Relaxed structures: CaSiO3

In CaSiO3, every Si atom was replaced by Ge, Zr or Sn. Each began in the structure of CaSiO3, and the atoms and the lattice relaxed within its symmetry.

CaSiO3 (Pm-3m), relaxed in OFR2 (VASP):
{"group": "Pm-3m", "cell": {"a": 3.575}, "sites": [["Ca", "1a", 0, 0, 0], ["O", "3c", 0, 0.5, 0.5], ["Si", "1b", 0.5, 0.5, 0.5]]}

CaSiO3 (Pm-3m), relaxed in r2SCAN50 (our DFT code):
{"group": "Pm-3m", "cell": {"a": 3.53}, "sites": [["Ca", "1a", 0, 0, 0], ["O", "3c", 0, 0.5, 0.5], ["Si", "1b", 0.5, 0.5, 0.5]]}

CaGeO3 (Pm-3m), unstable to distortion according to a learned potential, relaxed in r2SCAN (our DFT code):
{"group": "Pm-3m", "cell": {"a": 3.733}, "sites": [["Ca", "1a", 0, 0, 0], ["Ge", "1b", 0.5, 0.5, 0.5], ["O", "3c", 0, 0.5, 0.5]]}

CaGeO3 (Pm-3m), unstable to distortion according to a learned potential, relaxed in OFR2 (VASP):
{"group": "Pm-3m", "cell": {"a": 3.739}, "sites": [["Ca", "1a", 0, 0, 0], ["Ge", "1b", 0.5, 0.5, 0.5], ["O", "3c", 0, 0.5, 0.5]]}

CaGeO3 (Pm-3m), unstable to distortion according to a learned potential, relaxed in r2SCAN50 (our DFT code):
{"group": "Pm-3m", "cell": {"a": 3.682}, "sites": [["Ca", "1a", 0, 0, 0], ["Ge", "1b", 0.5, 0.5, 0.5], ["O", "3c", 0, 0.5, 0.5]]}

CaGeO3 (Pm-3m), unstable to distortion according to a learned potential, relaxed in LDA (SIESTA):
{"group": "Pm-3m", "cell": {"a": 3.724}, "sites": [["Ca", "1a", 0, 0, 0], ["Ge", "1b", 0.5, 0.5, 0.5], ["O", "3c", 0, 0.5, 0.5]]}

CaZrO3 (Pm-3m), unstable to distortion according to a learned potential, relaxed in OFR2 (VASP):
{"group": "Pm-3m", "cell": {"a": 4.1}, "sites": [["Ca", "1a", 0, 0, 0], ["O", "3c", 0, 0.5, 0.5], ["Zr", "1b", 0.5, 0.5, 0.5]]}

CaZrO3 (Pm-3m), unstable to distortion according to a learned potential, relaxed in r2SCAN50 (our DFT code):
{"group": "Pm-3m", "cell": {"a": 4.073}, "sites": [["Ca", "1a", 0, 0, 0], ["O", "3c", 0, 0.5, 0.5], ["Zr", "1b", 0.5, 0.5, 0.5]]}

CaSnO3 (Pm-3m), unstable to distortion according to a learned potential, relaxed in OFR2 (VASP):
{"group": "Pm-3m", "cell": {"a": 4.019}, "sites": [["Ca", "1a", 0, 0, 0], ["O", "3c", 0, 0.5, 0.5], ["Sn", "1b", 0.5, 0.5, 0.5]]}

CaSnO3 (Pm-3m), unstable to distortion according to a learned potential, relaxed in r2SCAN+D3(BJ)-ATM (our DFT code):
{"group": "Pm-3m", "cell": {"a": 4.008}, "sites": [["Ca", "1a", 0, 0, 0], ["O", "3c", 0, 0.5, 0.5], ["Sn", "1b", 0.5, 0.5, 0.5]]}

CaSnO3 (Pm-3m), unstable to distortion according to a learned potential, relaxed in r2SCAN50 (our DFT code):
{"group": "Pm-3m", "cell": {"a": 3.966}, "sites": [["Ca", "1a", 0, 0, 0], ["O", "3c", 0, 0.5, 0.5], ["Sn", "1b", 0.5, 0.5, 0.5]]}

CaGeO3 (Pm-3m), held on the lattice of CaSiO3, relaxed in r2SCAN (our DFT code):
{"group": "Pm-3m", "cell": {"a": 3.571}, "sites": [["Ca", "1a", 0, 0, 0], ["Ge", "1b", 0.5, 0.5, 0.5], ["O", "3c", 0, 0.5, 0.5]]}

CaGeO3 (Pm-3m), held on the lattice of CaSiO3, relaxed in PBEsol (VASP):
{"group": "Pm-3m", "cell": {"a": 3.575}, "sites": [["Ca", "1a", 0, 0, 0], ["Ge", "1b", 0.5, 0.5, 0.5], ["O", "3c", 0, 0.5, 0.5]]}

CaGeO3 (Pm-3m), held on the lattice of CaSiO3, relaxed in OFR2 (VASP):
{"group": "Pm-3m", "cell": {"a": 3.575}, "sites": [["Ca", "1a", 0, 0, 0], ["Ge", "1b", 0.5, 0.5, 0.5], ["O", "3c", 0, 0.5, 0.5]]}

CaGeO3 (Pm-3m), held on the lattice of CaSiO3, relaxed in r2SCAN50 (our DFT code):
{"group": "Pm-3m", "cell": {"a": 3.53}, "sites": [["Ca", "1a", 0, 0, 0], ["Ge", "1b", 0.5, 0.5, 0.5], ["O", "3c", 0, 0.5, 0.5]]}

CaGeO3 (Pm-3m), held on the lattice of CaSiO3, relaxed in HSE06 (VASP):
{"group": "Pm-3m", "cell": {"a": 3.57}, "sites": [["Ca", "1a", 0, 0, 0], ["Ge", "1b", 0.5, 0.5, 0.5], ["O", "3c", 0, 0.5, 0.5]]}

CaGeO3 (Pm-3m), held on the lattice of CaSiO3, relaxed in LDA (SIESTA):
{"group": "Pm-3m", "cell": {"a": 3.545}, "sites": [["Ca", "1a", 0, 0, 0], ["Ge", "1b", 0.5, 0.5, 0.5], ["O", "3c", 0, 0.5, 0.5]]}
